Relaxed structures: HfTi3O8

The amount of F in HfTi3O8 was varied, by putting it in place of one O atom (site 3 of 4) in cells of 24 and 12 atoms. In each cell the atoms and the lattice relaxed.

F substituting for O (site 3 of 4) in HfTi3O8 (P2), 6.25% F, spin-polarized, relaxed in PBEsol (Quantum ESPRESSO):
24
Lattice="-4.6117 0.0165 -4.956 4.6962 -0.0195 -5.0343 4.676 -5.5776 -0.0408" pbc="T T T"
O 1.298 -2.143 -9.237
O 3.474 -3.462 -8.365
O -0.922 -0.614 -8.356
Ti 4.732 -4.607 -7.523
Hf 2.393 -1.798 -7.538
O 1.322 -3.457 -6.685
O 6.019 -3.476 -6.715
O 1.048 -0.596 -6.615
O 3.62 -4.905 -5.91
O 3.45 -2.165 -5.779
O -1.158 -2.144 -5.76
Ti 2.303 -3.808 -5.134
Ti 7.064 -3.828 -5.056
Ti 4.651 -0.976 -4.975
Ti 0.09 -0.949 -5.011
O 5.806 -4.918 -4.171
O 1.302 -2.141 -4.227
O 1.146 -4.881 -4.129
F 3.45 -3.452 -3.374
O -0.964 -0.579 -3.405
Ti 4.76 -4.791 -2.501
Hf 2.32 -1.785 -2.463
O 1.033 -0.591 -1.56
O 3.586 -4.921 -0.919

F substituting for O (site 3 of 4) in HfTi3O8 (P2), 12.5% F, spin-polarized, relaxed in PBEsol (Quantum ESPRESSO):
12
Lattice="-4.6727 0.0474 0.0431 0.0466 0.0081 -5.0181 0.0574 -5.5791 0.0091" pbc="T T T"
Ti -4.605 -0.886 -4.907
O -3.376 -2.088 -4.184
O -3.492 -4.84 -4.112
O -0.996 -0.588 -3.402
F -1.184 -3.42 -3.333
Ti -4.53 -4.727 -2.421
Hf -2.331 -1.736 -2.437
O -3.324 -3.42 -1.674
O -3.64 -0.55 -1.547
O -1.049 -4.908 -0.885
O -1.224 -2.153 -0.746
Ti -2.333 -3.78 -0.103
